Computed properties of HfTa2WO8 (P-1)

HfTa2WO8 was derived from HfNb3O8 (C2/m; itself made from NbO2 by substitution) by replacing Nb by W, then replacing 66.7% of the W by Ta in an ordered pattern.

How was it computed?
The geometry is from PBEsol (VASP, 520 eV cutoff) under symmetry constraints. Values from the machine-learned potential PET-OMat-S follow a separate relaxation.

Computing times, on virtual CPUs of a shared server
Method | k-points | One run
PBEsol (VASP) | 7×7×6 | 2.1 min on 6 CPUs
LAK (VASP) | 7×7×6 | 3.9 min on 12 CPUs
PET-OMat-S | n/a | under 1 s on 1 CPU
One run is the wall time to compute the 12-atom cell from scratch, at fixed geometry with those k-points, plus any analysis of its bands, orbitals and charges, which differs between methods.

The density of states is a broadened average over interpolated bands, and can be 20% or more from the value at the Fermi level itself.

Where are the atoms?
data_HfTa2WO8
_symmetry_space_group_name_H-M 'P-1'
_symmetry_Int_Tables_number 2
_cell_length_a 4.885
_cell_length_b 5.71
_cell_length_c 5.73
_cell_angle_alpha 61.92
_cell_angle_beta 89.28
_cell_angle_gamma 89.14
loop_
_atom_site_label
_atom_site_fract_x
_atom_site_fract_y
_atom_site_fract_z
O1 0.7043 0.3524 0.3523
O2 0.2128 0.1341 0.658
O3 0.2873 0.1461 0.1481
O4 0.2098 0.6535 0.14
W1 0.5 0 0.5
Ta1 0 0 0
Ta2 0.5 0.5 0
Hf1 0 0.5 0.5

What does the calculation predict?
Formation energy (eV/atom): PBEsol gives −2.651
Volume per atom (Å³): PBEsol gives 11.75, PET-OMat-S gives 12.45
Bulk modulus (GPa): PET-OMat-S gives 206
Density of states within 0.4 eV of E_F (states/eV per atom): PBEsol gives 0.49

It has no band gap in PBEsol, and the states at the Fermi level are mainly W d and Ta d.

What is known of its stability?
At 0 K, PET-OMat-S finds no imaginary vibration in a supercell of 24 atoms.